Relaxed structures: AuI

In AuI, every I atom was replaced by Cl or Br. Each began in the structure of AuI, and the atoms and the lattice relaxed within its symmetry.

AuI (P42/ncm), relaxed in PBE+D3 (GPAW):
{"group": "P4_2/ncm", "origin": 2, "cell": {"a": 4.288, "c": 14.071}, "sites": [["Au", "4c", 0, 0, 0.5], ["I", "4e", 0.25, 0.25, 0.3449]]}

AuI (P42/ncm), relaxed in r2SCAN+rVV10 (VASP):
{"group": "P4_2/ncm", "origin": 2, "cell": {"a": 4.28, "c": 14.087}, "sites": [["Au", "4c", 0, 0, 0.5], ["I", "4e", 0.25, 0.25, 0.3475]]}

AuI (P42/ncm), relaxed in vdW-DF-C09 (SIESTA):
{"group": "P4_2/ncm", "origin": 2, "cell": {"a": 4.13, "c": 14.276}, "sites": [["Au", "4c", 0, 0, 0.5], ["I", "4e", 0.25, 0.25, 0.3407]]}

AuCl (P42/ncm), relaxed in r2SCAN+rVV10 (VASP):
{"group": "P4_2/ncm", "origin": 2, "cell": {"a": 4.246, "c": 10.787}, "sites": [["Au", "4c", 0, 0, 0.5], ["Cl", "4e", 0.25, 0.25, 0.3348]]}

AuCl (P42/ncm), relaxed in vdW-DF-C09 (SIESTA):
{"group": "P4_2/ncm", "origin": 2, "cell": {"a": 4.184, "c": 10.735}, "sites": [["Au", "4c", 0, 0, 0.5], ["Cl", "4e", 0.25, 0.25, 0.3279]]}

AuBr (P42/ncm), relaxed in PBE+D3 (GPAW):
{"group": "P4_2/ncm", "origin": 2, "cell": {"a": 4.216, "c": 12.406}, "sites": [["Au", "4c", 0, 0, 0.5], ["Br", "4e", 0.25, 0.25, 0.3381]]}

AuBr (P42/ncm), relaxed in r2SCAN+rVV10 (VASP):
{"group": "P4_2/ncm", "origin": 2, "cell": {"a": 4.179, "c": 12.555}, "sites": [["Au", "4c", 0, 0, 0.5], ["Br", "4e", 0.25, 0.25, 0.3416]]}

AuBr (P42/ncm), relaxed in vdW-DF-C09 (SIESTA):
{"group": "P4_2/ncm", "origin": 2, "cell": {"a": 4.115, "c": 12.45}, "sites": [["Au", "4c", 0, 0, 0.5], ["Br", "4e", 0.25, 0.25, 0.335]]}
